Relaxed structures: Ga

In pure Ga, every Ga atom was replaced by Al or In. Each began in the structure of Ga, and the atoms and the lattice relaxed within its symmetry.

Ga (Cmce), relaxed in r2SCAN (GPAW):
{"group": "Cmce", "cell": {"a": 4.483, "b": 7.616, "c": 4.536}, "sites": [["Ga", "8f", 0, 0.1558, 0.9166]]}

Al (I4/mmm), unstable to distortion according to a learned potential, relaxed in PBEsol (VASP) (doubtful):
{"group": "I4/mmm", "cell": {"a": 2.804, "c": 9.292}, "sites": [["Al", "4e", 0, 0, 0.1432]]}

In (Cmce), relaxed in r2SCAN (GPAW):
{"group": "Cmce", "cell": {"a": 5.177, "b": 8.665, "c": 5.089}, "sites": [["In", "8f", 0, 0.1562, 0.9138]]}

In (Cmce), relaxed in LDA (CP2K):
{"group": "Cmce", "cell": {"a": 5.119, "b": 8.546, "c": 5.009}, "sites": [["In", "8f", 0, 0.1565, 0.9128]]}
